Relaxed structures: Cu3SbSe4

In Cu3SbSe4, one Sb atom in 4 was replaced by Na, Sc or Re. All runs used one cell of 32 atoms, in which the atoms and the lattice relaxed.

Cu3SbSe4 (I-42m), relaxed in r2SCAN+D3(BJ)-ATM:
{"group": "I-42m", "cell": {"a": 5.637, "c": 11.246}, "sites": [["Cu", "2a", 0, 0, 0], ["Cu", "4d", 0, 0.5, 0.25], ["Sb", "2b", 0, 0, 0.5], ["Se", "8i", 0.2337, 0.2337, 0.8663]]}

Na substituting for Sb in Cu3SbSe4 (I-42m), 1 in 4, relaxed in r2SCAN:
{"group": "I-4m2", "cell": {"a": 7.977, "c": 22.734}, "sites": [["Cu", "4e", 0, 0, 0.2445], ["Cu", "4f", 0, 0.5, 0.5028], ["Cu", "16j", 0.2434, 0.2532, 0.625], ["Na", "2a", 0, 0, 0], ["Sb", "2b", 0, 0, 0.5], ["Sb", "2c", 0, 0.5, 0.25], ["Sb", "2d", 0, 0.5, 0.75], ["Se", "8i", 0, 0.2249, 0.6868], ["Se", "8i", 0, 0.2376, 0.1797], ["Se", "8i", 0, 0.2655, 0.4333], ["Se", "8i", 0, 0.2788, 0.9293]]}

Na substituting for Sb in Cu3SbSe4 (I-42m), 1 in 4, relaxed in PBEsol:
{"group": "I-4m2", "cell": {"a": 7.925, "c": 22.514}, "sites": [["Cu", "4e", 0, 0, 0.2444], ["Cu", "4f", 0, 0.5, 0.5017], ["Cu", "16j", 0.2432, 0.2516, 0.6251], ["Na", "2a", 0, 0, 0], ["Sb", "2b", 0, 0, 0.5], ["Sb", "2c", 0, 0.5, 0.25], ["Sb", "2d", 0, 0.5, 0.75], ["Se", "8i", 0, 0.2212, 0.6858], ["Se", "8i", 0, 0.2342, 0.179], ["Se", "8i", 0, 0.2691, 0.4325], ["Se", "8i", 0, 0.282, 0.9287]]}

Na substituting for Sb in Cu3SbSe4 (I-42m), 1 in 4, relaxed in r2SCAN+D3(BJ)-ATM:
{"group": "I-4m2", "cell": {"a": 7.94, "c": 22.628}, "sites": [["Cu", "4e", 0, 0, 0.2443], ["Cu", "4f", 0, 0.5, 0.5026], ["Cu", "16j", 0.2432, 0.253, 0.625], ["Na", "2a", 0, 0, 0], ["Sb", "2b", 0, 0, 0.5], ["Sb", "2c", 0, 0.5, 0.25], ["Sb", "2d", 0, 0.5, 0.75], ["Se", "8i", 0, 0.2246, 0.6868], ["Se", "8i", 0, 0.2375, 0.1796], ["Se", "8i", 0, 0.2658, 0.4333], ["Se", "8i", 0, 0.2781, 0.9296]]}

Na substituting for Sb in Cu3SbSe4 (I-42m), 1 in 4, relaxed in HSE06 (doubtful: this method may have relaxed the cell to another structure than the given one):
{"group": "I-4m2", "cell": {"a": 7.91, "c": 23.777}, "sites": [["Cu", "4e", 0, 0, 0.2365], ["Cu", "4f", 0, 0.5, 0.0124], ["Cu", "16j", 0.2325, 0.2499, 0.6293], ["Na", "2a", 0, 0, 0], ["Sb", "2b", 0, 0, 0.5], ["Sb", "2c", 0, 0.5, 0.25], ["Sb", "2d", 0, 0.5, 0.75], ["Se", "8i", 0, 0.2258, 0.6952], ["Se", "8i", 0, 0.2499, 0.4322], ["Se", "8i", 0, 0.2499, 0.1792], ["Se", "8i", 0, 0.342, 0.9231]]}

Sc substituting for Sb in Cu3SbSe4 (I-42m), 1 in 4, relaxed in r2SCAN:
{"group": "I-4m2", "cell": {"a": 7.987, "c": 22.568}, "sites": [["Cu", "4e", 0, 0, 0.2469], ["Cu", "4f", 0, 0.5, 0.5006], ["Cu", "16j", 0.2467, 0.2516, 0.6241], ["Sb", "2b", 0, 0, 0.5], ["Sb", "2c", 0, 0.5, 0.25], ["Sb", "2d", 0, 0.5, 0.75], ["Sc", "2a", 0, 0, 0], ["Se", "8i", 0, 0.2305, 0.6848], ["Se", "8i", 0, 0.2367, 0.1812], ["Se", "8i", 0, 0.2628, 0.9339], ["Se", "8i", 0, 0.2659, 0.4332]]}

Sc substituting for Sb in Cu3SbSe4 (I-42m), 1 in 4, relaxed in PBEsol:
{"group": "I-4m2", "cell": {"a": 7.931, "c": 22.337}, "sites": [["Cu", "4e", 0, 0, 0.2469], ["Cu", "4f", 0, 0.5, 0.5005], ["Cu", "16j", 0.2466, 0.2512, 0.6242], ["Sb", "2b", 0, 0, 0.5], ["Sb", "2c", 0, 0.5, 0.25], ["Sb", "2d", 0, 0.5, 0.75], ["Sc", "2a", 0, 0, 0], ["Se", "8i", 0, 0.2271, 0.684], ["Se", "8i", 0, 0.2335, 0.1805], ["Se", "8i", 0, 0.2643, 0.9337], ["Se", "8i", 0, 0.269, 0.4325]]}

Sc substituting for Sb in Cu3SbSe4 (I-42m), 1 in 4, relaxed in r2SCAN+D3(BJ)-ATM:
{"group": "I-4m2", "cell": {"a": 7.95, "c": 22.464}, "sites": [["Cu", "4e", 0, 0, 0.2468], ["Cu", "4f", 0, 0.5, 0.5006], ["Cu", "16j", 0.2465, 0.2515, 0.6242], ["Sb", "2b", 0, 0, 0.5], ["Sb", "2c", 0, 0.5, 0.25], ["Sb", "2d", 0, 0.5, 0.75], ["Sc", "2a", 0, 0, 0], ["Se", "8i", 0, 0.23, 0.6849], ["Se", "8i", 0, 0.2366, 0.1811], ["Se", "8i", 0, 0.2631, 0.9338], ["Se", "8i", 0, 0.2661, 0.4332]]}

Sc substituting for Sb in Cu3SbSe4 (I-42m), 1 in 4, relaxed in HSE06:
{"group": "I-4m2", "cell": {"a": 8.01, "c": 22.726}, "sites": [["Cu", "4e", 0, 0, 0.2454], ["Cu", "4f", 0, 0.5, 0.5022], ["Cu", "16j", 0.2443, 0.252, 0.6243], ["Sb", "2b", 0, 0, 0.5], ["Sb", "2c", 0, 0.5, 0.25], ["Sb", "2d", 0, 0.5, 0.75], ["Sc", "2a", 0, 0, 0], ["Se", "8i", 0, 0.2359, 0.6872], ["Se", "8i", 0, 0.2452, 0.182], ["Se", "8i", 0, 0.2591, 0.4348], ["Se", "8i", 0, 0.2593, 0.9336]]}

Re substituting for Sb in Cu3SbSe4 (I-42m), 1 in 4, relaxed in r2SCAN:
{"group": "I-4m2", "cell": {"a": 7.964, "c": 22.447}, "sites": [["Cu", "4e", 0, 0, 0.2543], ["Cu", "4f", 0, 0.5, 0.5013], ["Cu", "16j", 0.2457, 0.2475, 0.1237], ["Re", "2a", 0, 0, 0], ["Sb", "2b", 0, 0, 0.5], ["Sb", "2c", 0, 0.5, 0.25], ["Sb", "2d", 0, 0.5, 0.75], ["Se", "8i", 0, 0.2281, 0.1846], ["Se", "8i", 0, 0.2395, 0.6796], ["Se", "8i", 0, 0.2423, 0.9397], ["Se", "8i", 0, 0.2676, 0.4338]]}

Re substituting for Sb in Cu3SbSe4 (I-42m), 1 in 4, relaxed in PBEsol:
{"group": "I-4m2", "cell": {"a": 7.912, "c": 22.198}, "sites": [["Cu", "4e", 0, 0, 0.2554], ["Cu", "4f", 0, 0.5, 0.5024], ["Cu", "16j", 0.2447, 0.2482, 0.1237], ["Re", "2a", 0, 0, 0], ["Sb", "2b", 0, 0, 0.5], ["Sb", "2c", 0, 0.5, 0.25], ["Sb", "2d", 0, 0.5, 0.75], ["Se", "8i", 0, 0.2242, 0.1845], ["Se", "8i", 0, 0.2372, 0.6782], ["Se", "8i", 0, 0.2428, 0.9391], ["Se", "8i", 0, 0.2721, 0.4335]]}

Re substituting for Sb in Cu3SbSe4 (I-42m), 1 in 4, relaxed in r2SCAN+D3(BJ)-ATM:
{"group": "I-4m2", "cell": {"a": 7.926, "c": 22.334}, "sites": [["Cu", "4e", 0, 0, 0.2544], ["Cu", "4f", 0, 0.5, 0.5017], ["Cu", "16j", 0.2457, 0.2474, 0.1236], ["Re", "2a", 0, 0, 0], ["Sb", "2b", 0, 0, 0.5], ["Sb", "2c", 0, 0.5, 0.25], ["Sb", "2d", 0, 0.5, 0.75], ["Se", "8i", 0, 0.228, 0.1846], ["Se", "8i", 0, 0.2393, 0.6796], ["Se", "8i", 0, 0.243, 0.9395], ["Se", "8i", 0, 0.2681, 0.4338]]}

Re substituting for Sb in Cu3SbSe4 (I-42m), 1 in 4, relaxed in HSE06:
{"group": "I-4m2", "cell": {"a": 8.0, "c": 22.581}, "sites": [["Cu", "4e", 0, 0, 0.2522], ["Cu", "4f", 0, 0.5, 0.5009], ["Cu", "16j", 0.2465, 0.2479, 0.8759], ["Re", "2a", 0, 0, 0], ["Sb", "2b", 0, 0, 0.5], ["Sb", "2c", 0, 0.5, 0.25], ["Sb", "2d", 0, 0.5, 0.75], ["Se", "8i", 0, 0.2383, 0.1849], ["Se", "8i", 0, 0.2412, 0.941], ["Se", "8i", 0, 0.2452, 0.6826], ["Se", "8i", 0, 0.2584, 0.4347]]}
